Relaxed structures: Zr3Ni

In Zr3Ni, one Ni atom in 6 was replaced by Cu or Zn. All runs used one cell of 24 atoms, in which the atoms and the lattice relaxed.

Zr3Ni (Cmcm), relaxed in PBEsol:
{"group": "Cmcm", "cell": {"a": 3.208, "b": 10.537, "c": 9.074}, "sites": [["Ni", "4c", 0, 0.2228, 0.75], ["Zr", "4c", 0, 0.0804, 0.25], ["Zr", "8f", 0, 0.3663, 0.0497]]}

Zr3Ni (Cmcm), relaxed in r2SCAN+rVV10:
{"group": "Cmcm", "cell": {"a": 3.227, "b": 10.685, "c": 9.144}, "sites": [["Ni", "4c", 0, 0.2239, 0.75], ["Zr", "4c", 0, 0.081, 0.25], ["Zr", "8f", 0, 0.3667, 0.0519]]}

Cu substituting for Ni in Zr3Ni (Cmcm), 1 in 6, relaxed in r2SCAN:
{"group": "Amm2", "cell": {"a": 9.189, "b": 9.729, "c": 10.746}, "sites": [["Cu", "2a", 0, 0, 0.1067], ["Ni", "2b", 0.5, 0, 0.5572], ["Ni", "4d", 0, 0.1676, 0.6092], ["Ni", "4e", 0.5, 0.165, 0.058], ["Zr", "2a", 0, 0, 0.4151], ["Zr", "2b", 0.5, 0, 0.2522], ["Zr", "4c", 0.1976, 0, 0.6996], ["Zr", "4c", 0.3018, 0, 0.9663], ["Zr", "4d", 0, 0.1726, 0.9106], ["Zr", "4e", 0.5, 0.1657, 0.7516], ["Zr", "8f", 0.201, 0.1705, 0.2016], ["Zr", "8f", 0.3027, 0.1673, 0.468]]}

Cu substituting for Ni in Zr3Ni (Cmcm), 1 in 6, relaxed in PBEsol:
{"group": "Amm2", "cell": {"a": 9.089, "b": 9.634, "c": 10.556}, "sites": [["Cu", "2a", 0, 0, 0.1084], ["Ni", "2b", 0.5, 0, 0.556], ["Ni", "4d", 0, 0.1686, 0.6106], ["Ni", "4e", 0.5, 0.1656, 0.0565], ["Zr", "2a", 0, 0, 0.4148], ["Zr", "2b", 0.5, 0, 0.2528], ["Zr", "4c", 0.1999, 0, 0.6991], ["Zr", "4c", 0.299, 0, 0.9669], ["Zr", "4d", 0, 0.1716, 0.9092], ["Zr", "4e", 0.5, 0.1654, 0.7531], ["Zr", "8f", 0.2039, 0.1697, 0.2012], ["Zr", "8f", 0.3001, 0.1668, 0.4681]]}

Cu substituting for Ni in Zr3Ni (Cmcm), 1 in 6, relaxed in r2SCAN+rVV10:
{"group": "Amm2", "cell": {"a": 9.161, "b": 9.698, "c": 10.701}, "sites": [["Cu", "2a", 0, 0, 0.1069], ["Ni", "2b", 0.5, 0, 0.557], ["Ni", "4d", 0, 0.1677, 0.6094], ["Ni", "4e", 0.5, 0.1651, 0.0578], ["Zr", "2a", 0, 0, 0.4146], ["Zr", "2b", 0.5, 0, 0.2526], ["Zr", "4c", 0.198, 0, 0.6996], ["Zr", "4c", 0.3014, 0, 0.9663], ["Zr", "4d", 0, 0.1723, 0.9102], ["Zr", "4e", 0.5, 0.1657, 0.7521], ["Zr", "8f", 0.2014, 0.1703, 0.2016], ["Zr", "8f", 0.3024, 0.1672, 0.4679]]}

Zn substituting for Ni in Zr3Ni (Cmcm), 1 in 6, relaxed in r2SCAN:
{"group": "Amm2", "cell": {"a": 9.167, "b": 9.79, "c": 10.788}, "sites": [["Ni", "2b", 0.5, 0, 0.557], ["Ni", "4d", 0, 0.1686, 0.6083], ["Ni", "4e", 0.5, 0.1625, 0.0591], ["Zn", "2a", 0, 0, 0.1038], ["Zr", "2a", 0, 0, 0.4142], ["Zr", "2b", 0.5, 0, 0.2534], ["Zr", "4c", 0.197, 0, 0.6979], ["Zr", "4c", 0.3008, 0, 0.9663], ["Zr", "4d", 0, 0.1796, 0.9073], ["Zr", "4e", 0.5, 0.164, 0.7518], ["Zr", "8f", 0.2035, 0.1748, 0.2033], ["Zr", "8f", 0.3043, 0.1674, 0.4693]]}

Zn substituting for Ni in Zr3Ni (Cmcm), 1 in 6, relaxed in PBEsol:
{"group": "Amm2", "cell": {"a": 9.073, "b": 9.679, "c": 10.6}, "sites": [["Ni", "2b", 0.5, 0, 0.5564], ["Ni", "4d", 0, 0.1703, 0.6097], ["Ni", "4e", 0.5, 0.1634, 0.0575], ["Zn", "2a", 0, 0, 0.1057], ["Zr", "2a", 0, 0, 0.4147], ["Zr", "2b", 0.5, 0, 0.254], ["Zr", "4c", 0.1991, 0, 0.6977], ["Zr", "4c", 0.2975, 0, 0.9671], ["Zr", "4d", 0, 0.1778, 0.905], ["Zr", "4e", 0.5, 0.1635, 0.7538], ["Zr", "8f", 0.207, 0.1732, 0.2027], ["Zr", "8f", 0.3016, 0.1669, 0.4693]]}

Zn substituting for Ni in Zr3Ni (Cmcm), 1 in 6, relaxed in r2SCAN+rVV10:
{"group": "Amm2", "cell": {"a": 9.141, "b": 9.756, "c": 10.742}, "sites": [["Ni", "2b", 0.5, 0, 0.5568], ["Ni", "4d", 0, 0.1687, 0.6085], ["Ni", "4e", 0.5, 0.1625, 0.0588], ["Zn", "2a", 0, 0, 0.1042], ["Zr", "2a", 0, 0, 0.4138], ["Zr", "2b", 0.5, 0, 0.2539], ["Zr", "4c", 0.1973, 0, 0.698], ["Zr", "4c", 0.3002, 0, 0.9663], ["Zr", "4d", 0, 0.1791, 0.9069], ["Zr", "4e", 0.5, 0.164, 0.7523], ["Zr", "8f", 0.2039, 0.1745, 0.2032], ["Zr", "8f", 0.304, 0.1675, 0.4693]]}
